Relaxed structures: NbReS2Se2

A uniaxial stress strained NbReS2Se2 along [1-100]. Positive strain is tensile. Indices refer to the conventional cell of the ordered crystal (P-6m2). The atoms and the rest of the lattice relaxed, so that the only stress is the imposed one.

NbReS2Se2 (P-6m2), -2% uniaxial strain along [1-100], relaxed in r2SCAN+D3(BJ) (VASP):
{"group": "Amm2", "cell": {"a": 12.303, "b": 3.392, "c": 5.685}, "sites": [["Nb", "2b", 0.5, 0, 0.3349], ["Re", "2a", 0, 0, 0.6656], ["S", "4c", 0.1165, 0, 0.3285], ["Se", "4c", 0.3617, 0, 0.6712]]}

NbReS2Se2 (P-6m2), -2% uniaxial strain along [1-100], relaxed in rev-vdW-DF2 (VASP):
{"group": "Amm2", "cell": {"a": 12.268, "b": 3.386, "c": 5.682}, "sites": [["Nb", "2b", 0.5, 0, 0.3342], ["Re", "2a", 0, 0, 0.6661], ["S", "4c", 0.1186, 0, 0.3294], ["Se", "4c", 0.3594, 0, 0.6704]]}

NbReS2Se2 (P-6m2), -1% uniaxial strain along [1-100], relaxed in r2SCAN+D3(BJ) (VASP):
{"group": "Amm2", "cell": {"a": 12.291, "b": 3.372, "c": 5.743}, "sites": [["Nb", "2b", 0.5, 0, 0.3338], ["Re", "2a", 0, 0, 0.6665], ["S", "4c", 0.1165, 0, 0.3312], ["Se", "4c", 0.3618, 0, 0.6687]]}

NbReS2Se2 (P-6m2), -1% uniaxial strain along [1-100], relaxed in rev-vdW-DF2 (VASP):
{"group": "Amm2", "cell": {"a": 12.26, "b": 3.367, "c": 5.74}, "sites": [["Nb", "2b", 0.5, 0, 0.3336], ["Re", "2a", 0, 0, 0.6664], ["S", "4c", 0.1184, 0, 0.3316], ["Se", "4c", 0.3596, 0, 0.6684]]}

NbReS2Se2 (P-6m2), +1% uniaxial strain along [1-100], relaxed in r2SCAN+D3(BJ) (VASP):
{"group": "Amm2", "cell": {"a": 12.284, "b": 3.329, "c": 5.859}, "sites": [["Nb", "2b", 0.5, 0, 0.6671], ["Re", "2a", 0, 0, 0.333], ["S", "4c", 0.1162, 0, 0.6648], ["Se", "4c", 0.362, 0, 0.3351]]}

NbReS2Se2 (P-6m2), +1% uniaxial strain along [1-100], relaxed in rev-vdW-DF2 (VASP):
{"group": "Amm2", "cell": {"a": 12.25, "b": 3.329, "c": 5.856}, "sites": [["Nb", "2b", 0.5, 0, 0.6669], ["Re", "2a", 0, 0, 0.3331], ["S", "4c", 0.1181, 0, 0.6651], ["Se", "4c", 0.36, 0, 0.3349]]}

NbReS2Se2 (P-6m2), +2% uniaxial strain along [1-100], relaxed in r2SCAN+D3(BJ) (VASP):
{"group": "Amm2", "cell": {"a": 12.284, "b": 3.313, "c": 5.917}, "sites": [["Nb", "2b", 0.5, 0, 0.6671], ["Re", "2a", 0, 0, 0.3328], ["S", "4c", 0.1159, 0, 0.6637], ["Se", "4c", 0.3623, 0, 0.3363]]}

NbReS2Se2 (P-6m2), +2% uniaxial strain along [1-100], relaxed in rev-vdW-DF2 (VASP):
{"group": "Amm2", "cell": {"a": 12.248, "b": 3.31, "c": 5.914}, "sites": [["Nb", "2b", 0.5, 0, 0.6673], ["Re", "2a", 0, 0, 0.3327], ["S", "4c", 0.1179, 0, 0.6634], ["Se", "4c", 0.3601, 0, 0.3366]]}

NbReS2Se2 (P-6m2), +2% uniaxial strain along [1-100], other dimensions held, relaxed in r2SCAN+D3(BJ) (VASP):
{"group": "Amm2", "cell": {"a": 12.284, "b": 3.349, "c": 5.917}, "sites": [["Nb", "2b", 0.5, 0, 0.6671], ["Re", "2a", 0, 0, 0.333], ["S", "4c", 0.1155, 0, 0.6645], ["Se", "4c", 0.3628, 0, 0.3354]]}

NbReS2Se2 (P-6m2), +2% uniaxial strain along [1-100], other dimensions held, relaxed in rev-vdW-DF2 (VASP):
{"group": "Amm2", "cell": {"a": 12.253, "b": 3.348, "c": 5.914}, "sites": [["Nb", "2b", 0.5, 0, 0.6672], ["Re", "2a", 0, 0, 0.3328], ["S", "4c", 0.1173, 0, 0.6644], ["Se", "4c", 0.3607, 0, 0.3356]]}
